Relaxed structures: Ta2Si

Films of Ta2Si with (100) faces were cut to different thicknesses. Each has the bulk's composition, and bare surfaces. The in-plane lattice was held at the bulk's, and all atoms relaxed.

The (100) surface of Ta2Si (I4/mcm), 6.1 Å film, relaxed in r2SCAN:
12
Lattice="6.1713 0 0 0 5.0449 0 0 0 18.0703" pbc="T T F"
Ta 5.288 0 6.769
Ta 0.884 2.522 6.769
Si 3.086 1.261 7.298
Si 3.086 3.784 7.298
Ta 0.98 0 8.598
Ta 5.192 2.522 8.598
Ta 4.065 0 9.472
Ta 2.106 2.522 9.472
Si 0 1.261 10.772
Si 0 3.784 10.772
Ta 2.202 0 11.302
Ta 3.969 2.522 11.302

The (100) surface of Ta2Si (I4/mcm), 6.1 Å film, relaxed in PBEsol:
12
Lattice="6.1386 0 0 0 5.0365 0 0 0 18.0703" pbc="T T F"
Ta 5.276 0 6.782
Ta 0.862 2.518 6.782
Si 3.069 1.259 7.293
Si 3.069 3.777 7.293
Ta 0.973 0 8.613
Ta 5.165 2.518 8.613
Ta 4.042 0 9.457
Ta 2.096 2.518 9.457
Si 0 1.259 10.777
Si 0 3.777 10.777
Ta 2.207 0 11.288
Ta 3.932 2.518 11.288

The (100) surface of Ta2Si (I4/mcm), 9.2 Å film, relaxed in r2SCAN:
18
Lattice="6.1713 0 0 0 5.0449 0 0 0 21.1394" pbc="T T F"
Ta 5.258 0 6.808
Ta 0.914 2.522 6.808
Si 3.086 1.261 7.255
Si 3.086 3.784 7.255
Ta 1.076 0 8.492
Ta 5.096 2.522 8.492
Ta 3.99 0 9.475
Ta 2.181 2.522 9.475
Si 0 1.261 10.57
Si 0 3.784 10.57
Ta 2.181 0 11.665
Ta 3.99 2.522 11.665
Ta 5.096 0 12.648
Ta 1.076 2.522 12.648
Si 3.086 1.261 13.885
Si 3.086 3.784 13.885
Ta 0.914 0 14.331
Ta 5.258 2.522 14.331

The (100) surface of Ta2Si (I4/mcm), 12.3 Å film, relaxed in r2SCAN:
24
Lattice="6.1713 0 0 0 5.0449 0 0 0 24.2085" pbc="T T F"
Ta 5.257 0 6.823
Ta 0.914 2.522 6.823
Si 3.086 1.261 7.225
Si 3.086 3.784 7.225
Ta 1.094 0 8.486
Ta 5.077 2.522 8.486
Ta 4.001 0 9.453
Ta 2.17 2.522 9.453
Si 0 1.261 10.548
Si 0 3.784 10.548
Ta 2.105 0 11.568
Ta 4.066 2.522 11.568
Ta 5.191 0 12.641
Ta 0.981 2.522 12.641
Si 3.086 1.261 13.66
Si 3.086 3.784 13.66
Ta 0.915 0 14.755
Ta 5.256 2.522 14.755
Ta 4.18 0 15.723
Ta 1.991 2.522 15.723
Si 0 1.261 16.983
Si 0 3.784 16.983
Ta 2.172 0 17.386
Ta 4 2.522 17.386

The (100) surface of Ta2Si (I4/mcm), 12.3 Å film, relaxed in PBEsol:
24
Lattice="6.1386 0 0 0 5.0365 0 0 0 24.2085" pbc="T T F"
Ta 5.245 0 6.841
Ta 0.893 2.518 6.841
Si 3.069 1.259 7.244
Si 3.069 3.777 7.244
Ta 1.088 0 8.51
Ta 5.051 2.518 8.51
Ta 3.972 0 9.468
Ta 2.166 2.518 9.468
Si 0 1.259 10.557
Si 0 3.777 10.557
Ta 2.097 0 11.567
Ta 4.042 2.518 11.567
Ta 5.166 0 12.641
Ta 0.972 2.518 12.641
Si 3.069 1.259 13.652
Si 3.069 3.777 13.652
Ta 0.903 0 14.74
Ta 5.236 2.518 14.74
Ta 4.157 0 15.699
Ta 1.981 2.518 15.699
Si 0 1.259 16.965
Si 0 3.777 16.965
Ta 2.176 0 17.368
Ta 3.963 2.518 17.368

The (100) surface of Ta2Si (I4/mcm), 15.3 Å film, relaxed in r2SCAN:
30
Lattice="6.1713 0 0 0 5.0449 0 0 0 27.2776" pbc="T T F"
Ta 5.254 0 6.801
Ta 0.917 2.522 6.801
Si 3.086 1.261 7.231
Si 3.086 3.784 7.231
Ta 1.079 0 8.487
Ta 5.092 2.522 8.487
Ta 4.005 0 9.448
Ta 2.166 2.522 9.448
Si 0 1.261 10.555
Si 0 3.784 10.555
Ta 2.114 0 11.566
Ta 4.057 2.522 11.566
Ta 5.152 0 12.649
Ta 1.019 2.522 12.649
Si 3.086 1.261 13.639
Si 3.086 3.784 13.639
Ta 1.019 0 14.628
Ta 5.152 2.522 14.628
Ta 4.057 0 15.712
Ta 2.114 2.522 15.712
Si 0 1.261 16.722
Si 0 3.784 16.722
Ta 2.166 0 17.83
Ta 4.005 2.522 17.83
Ta 5.092 0 18.79
Ta 1.079 2.522 18.79
Si 3.086 1.261 20.047
Si 3.086 3.784 20.047
Ta 0.917 0 20.477
Ta 5.254 2.522 20.477

The (100) surface of Ta2Si (I4/mcm), 15.3 Å film, relaxed in PBEsol:
30
Lattice="6.1386 0 0 0 5.0365 0 0 0 27.2776" pbc="T T F"
Ta 5.245 0 6.827
Ta 0.894 2.518 6.827
Si 3.069 1.259 7.254
Si 3.069 3.777 7.254
Ta 1.075 0 8.521
Ta 5.064 2.518 8.521
Ta 3.979 0 9.468
Ta 2.16 2.518 9.468
Si 0 1.259 10.573
Si 0 3.777 10.573
Ta 2.108 0 11.572
Ta 4.03 2.518 11.572
Ta 5.127 0 12.658
Ta 1.011 2.518 12.658
Si 3.069 1.259 13.639
Si 3.069 3.777 13.639
Ta 1.011 0 14.62
Ta 5.127 2.518 14.62
Ta 4.03 0 15.706
Ta 2.108 2.518 15.706
Si 0 1.259 16.705
Si 0 3.777 16.705
Ta 2.16 0 17.81
Ta 3.979 2.518 17.81
Ta 5.064 0 18.756
Ta 1.075 2.518 18.756
Si 3.069 1.259 20.024
Si 3.069 3.777 20.024
Ta 0.894 0 20.45
Ta 5.245 2.518 20.45
